SrZrNb2O8 (C2)

This crystal was modelled from CaZrNb2O8 (C2; itself made from SmNbO4 by substitution) by replacing Ca by Sr.

Structure relaxed by PBE in the program VASP. Relaxed separately: the machine-learned potential MACE-MPA-0.

Computing times, on virtual CPUs of a shared server
Method | k-points | One run
PBE (VASP) | 5×5×6 | 4.3 min on 2 CPUs
LAK (VASP) | 5×5×6 | 9.8 min on 2 CPUs
MACE-MPA-0 | n/a | under 1 s on 1 CPU
One run is the wall time to compute the 12-atom cell from scratch, at fixed geometry with those k-points, plus any analysis of its bands, orbitals and charges, which differs between methods.

Monoclinic, C2 (No. 5), with a = 7.141 Å, b = 11.195 Å, c = 5.120 Å, β = 132.0°
O 4c (0.252, 0.4553, 0.467), 4c (0.250, 0.0267, 0.068), 4c (0.316, 0.8005, 0.065), 4c (0.366, 0.2155, 0.621)
Sr 2b (0, 0.1293, 1/2)
Zr 2a (0, 0.8732, 0)
Nb 2a (0, 0.3911, 0), 2b (0, 0.6103, 1/2)

Sr has 8 O at 2.45 to 2.56 Å; Zr has 8 O at 2.21 to 2.33 Å; Nb has 4 O at 1.86 to 1.93 Å.

Method | Formation energy (eV/atom) | Bulk modulus (GPa)
PBE | −2.961 | n/a
MACE-MPA-0 | −3.017 | 121

At 0 K, PBE finds no imaginary vibration at the zone centre.